Crystal record: Y4AlS6 (C2)

Y4AlS6 was derived from Sc5S6 (C2/m) by replacing Sc by Al, then replacing 80% of the Al by Y in an ordered pattern.

VASP relaxed the cell in r2SCAN, with PBE PAW potentials (Al, S, Y_sv), a 450 eV cutoff, Gaussian smearing of 0.1 eV. A copy was also relaxed with PBEsol (VASP) and the machine-learned potential PET-MAD-S 1.6.

Computing times, on virtual CPUs of a shared Intel Xeon server
Method | k-points | One run
r2SCAN (VASP) | 6×6×5 | 4 min on 4 CPUs
PBEsol (VASP) | 6×6×5 | 3.7 min on 2 CPUs
TASK (VASP) | 6×6×5 | 5.6 min on 2 CPUs
LAK (VASP) | 6×6×5 | 9.3 min on 2 CPUs
PET-MAD-S 1.6 | n/a | under 1 s on 1 CPU
One run is the wall time to compute the 11-atom cell from scratch, at fixed geometry with those k-points, plus any analysis of its bands, orbitals and charges, which differs between methods.

The formation energy's elemental references include the S8 molecule. The density of states is a broadened average over interpolated bands, and can be 20% or more from the value at the Fermi level itself.

The crystal is monoclinic (C2). Its primitive cell in POSCAR format:
Y4AlS6
1.0
3.36 -5.7435 0.0323
3.36 5.7435 0.0323
-2.1772 0 6.2929
S Y Al
6 4 1
Direct
0.2486 0.2687 0.7546
0.7313 0.7514 0.2454
0.0888 0.4306 0.235
0.9585 0.5909 0.774
0.5694 0.9112 0.765
0.4091 0.0415 0.226
0.9996 0.0004 0
0.6609 0.3391 0
0.8353 0.1647 0.5
0.1638 0.8362 0.5
0.3348 0.6652 0

Formation energy (eV/atom): r2SCAN gives −2.016, PBEsol gives −1.849, PET-MAD-S 1.6 gives −2.052
Volume per atom (Å³): r2SCAN gives 22.15, PBEsol gives 21.27, PET-MAD-S 1.6 gives 22.04
Bulk modulus (GPa): PET-MAD-S 1.6 gives 52
Density of states within 0.4 eV of E_F (states/eV per atom): r2SCAN gives 0.40, PBEsol gives 0.40

It has no band gap in r2SCAN, and the states at the Fermi level are mainly Y d.

At 0 K, PET-MAD-S 1.6 finds no imaginary vibration at the zone centre. Its r2SCAN energy of mixing from Al5S6 and Y5S6 in the C2/m structure is +72 meV/atom.